Relaxed structures: Ni2SeS

Shear strain was applied to Ni2SeS between [1-100] and [0001]. The strain is the decrease of the right angle between them, in hundredths of a radian. Only the atoms relaxed in the strained cells.

Ni2SeS (P-6m2), +1.8% shear strain between [1-100] and [0001], relaxed in PBE (VASP):
{"group": "Cm", "cell": {"a": 6.183, "b": 3.57, "c": 5.241, "beta": 91.03}, "sites": [["Ni", "2a", 0.003, 0, 0.5226], ["Ni", "2a", 0.4967, 0.5, 0.0024], ["S", "2a", 0.3337, 0, 0.7625], ["Se", "2a", 0.1666, 0.5, 0.2625]]}

Ni2SeS (P-6m2), +3.6% shear strain between [1-100] and [0001], relaxed in PBE (VASP):
{"group": "Cm", "cell": {"a": 6.184, "b": 3.57, "c": 5.242, "beta": 92.06}, "sites": [["Ni", "2a", 0.0056, 0, 0.5229], ["Ni", "2a", 0.4931, 0.5, 0.0026], ["S", "2a", 0.3348, 0, 0.7621], ["Se", "2a", 0.1665, 0.5, 0.2624]]}

Ni2SeS (P-6m2), +5.4% shear strain between [1-100] and [0001], relaxed in PBE (VASP):
{"group": "Cm", "cell": {"a": 6.185, "b": 3.57, "c": 5.243, "beta": 93.09}, "sites": [["Ni", "2a", 0.0082, 0, 0.5237], ["Ni", "2a", 0.4884, 0.5, 0.0035], ["S", "2a", 0.3373, 0, 0.7606], ["Se", "2a", 0.1662, 0.5, 0.2622]]}
